Computed properties of C7H4F2Se (P21/m)

This crystal was built from C7H4Br2O (P21/m) by replacing O by Se, then replacing Br by F.

How was it computed?
Structure relaxed by r2SCAN+D3(BJ) in our DFT code. Relaxed separately: the hybrid HSE06+D3(BJ) (our DFT code).

Computing times, on virtual CPUs of a shared AMD EPYC server
Method | k-points | One run
r2SCAN+D3(BJ) (our DFT code) | 5×2×3 | 71 s on 1 CPU
r2SCAN+D3(BJ)-ATM (our DFT code) | 5×2×3 | 44 s on 1 CPU
DD-RSH-CAM (VASP) | 3×1×2 | not given
HSE06+D3(BJ) (our DFT code) | 4×2×2 | 94 s on 2 CPUs
One run is the wall time to compute the 28-atom cell from scratch, at fixed geometry with those k-points, plus any analysis of its bands, orbitals and charges, which differs between methods. One run of DD-RSH-CAM (VASP) leaves out the run for its permittivity. Semilocal runs correct the energies, forces and stresses of HSE06+D3(BJ) (our DFT code) for a coarse k-mesh, and a single run's time leaves them out.

An atom moved by 1.2 Å as the cell relaxed, so its bonds may not be those that it was built with. The formation energy's elemental references include diamond-cubic C. HSE06+D3(BJ) (our DFT code): In tests on layered crystals, this functional made a layer's own lattice about 1% too small, and put the layers about 3% too close. The HSE06+D3(BJ) k-mesh is coarse, which can put its gap about 0.05 eV off.

Where are the atoms?
data_C7H4F2Se
_symmetry_space_group_name_H-M 'P21/m'
_symmetry_Int_Tables_number 11
_cell_length_a 4.076
_cell_length_b 12.775
_cell_length_c 7.25
_cell_angle_alpha 90
_cell_angle_beta 95.03
_cell_angle_gamma 90
loop_
_atom_site_label
_atom_site_fract_x
_atom_site_fract_y
_atom_site_fract_z
H1 0.362 0.0463 0.3502
H2 0.5344 0.1579 0.119
C1 0.1264 0.25 0.6212
C2 0.2087 0.1538 0.5374
C3 0.3401 0.1296 0.3745
C4 0.444 0.1962 0.2379
Se1 0.0729 0.75 0.1628
F1 0.1415 0.0692 0.6364

What is known of its stability?
At 0 K, rVV10 in our DFT code finds no imaginary vibration at the zone centre.

What does the calculation predict?
Property | Method and value
Band gap (eV) | r2SCAN+D3(BJ) gives 1.38, HSE06+D3(BJ) gives 2.05
Formation energy (eV/atom) | r2SCAN+D3(BJ) gives −0.194, HSE06+D3(BJ) gives −0.138
Volume per atom (Å³) | r2SCAN+D3(BJ) gives 13.43, HSE06+D3(BJ) gives 13.66
Bulk modulus (GPa) | r2SCAN+D3(BJ) gives 8

In r2SCAN+D3(BJ) the gap is indirect; the valence edge is mainly Se p; the conduction edge is mainly C p and Se p. The hybrid DD-RSH-CAM in the program VASP disagrees on the band gap, giving 2.93 eV.